Orthorhombic Y4GaAs5 from first principles

This crystal was modelled from In4GaN5 (Imm2; itself made from InN by substitution) by replacing N by As, then replacing In by Y.

Our DFT code relaxed the cell in r2SCAN, with our DFT code's soft PAW datasets, plane waves to 500 eV, Gaussian smearing of 0.02 eV. That geometry also served for the hybrid HSE06 (VASP). A copy was also relaxed with PBEsol (our DFT code) and the hybrid HISS+SOC (our DFT code).

Computing times, on virtual CPUs of a shared AMD EPYC server
Method | k-points | One run
r2SCAN (our DFT code) | 6×6×6 | 2.5 min on 1 CPU
r2SCAN (VASP) | 6×6×6 | not given
PBEsol (our DFT code) | 6×6×6 | 94 s on 1 CPU
LAK (VASP) | 6×6×6 | not given
OFR2 (VASP) | 6×6×6 | not given
HSE06 (VASP) | 4×4×4 | not given
HISS+SOC (our DFT code) | 4×4×4 | 3.2 min on 16 CPUs
One run is the wall time to compute the 10-atom cell from scratch, at fixed geometry with those k-points, plus any analysis of its bands, orbitals and charges, which differs between methods. Semilocal runs correct the energies, forces and stresses of HSE06 (VASP) and HISS+SOC (our DFT code) for a coarse k-mesh, and a single run's time leaves them out.

HISS is a doubly range-separated hybrid on PBE, with exact exchange only at middle range. The HSE06 k-mesh is coarse, which can put its gap about 0.05 eV off.

Property | r2SCAN | HSE06 | PBEsol | HISS+SOC
Band gap (eV) | 1.52 | 1.90 | 1.19 | 2.06
Formation energy (eV/atom) | −1.042 | n/a | −0.760 | n/a
Volume per atom (Å³) | 31.35 | n/a | 30.50 | 31.29
Mean static permittivity | n/a | n/a | 12.8 | n/a
Bulk modulus (GPa) | n/a | n/a | 43 | n/a
Harmonic-mean electron mass (m_e) | 0.500 | n/a | 0.874 | 1.171

In r2SCAN the gap is indirect; the valence edge is mainly As p.

At 0 K, r2SCAN finds no imaginary vibration at the zone centre.

The crystal is orthorhombic (Imm2). Its primitive cell in fractional coordinates:
a, b, c = 4.37, 6.332, 11.965 Å; α, β, γ = 74.66°, 100.52°, 90°
As 0.7 0.5313 0.4001
As 0.3 0.9314 0.5999
As 0.91 0.3255 0.8199
As 0.5 0.7949 0
As 0.09 0.1454 0.1801
Ga 0 0.0086 0
Y 0.1954 0.8049 0.3908
Y 0.8046 0.1957 0.6092
Y 0.4051 0.601 0.8102
Y 0.5949 0.4112 0.1898

Y has 4 As at 2.77 to 2.82 Å; Ga has 4 As at 2.50 to 2.57 Å.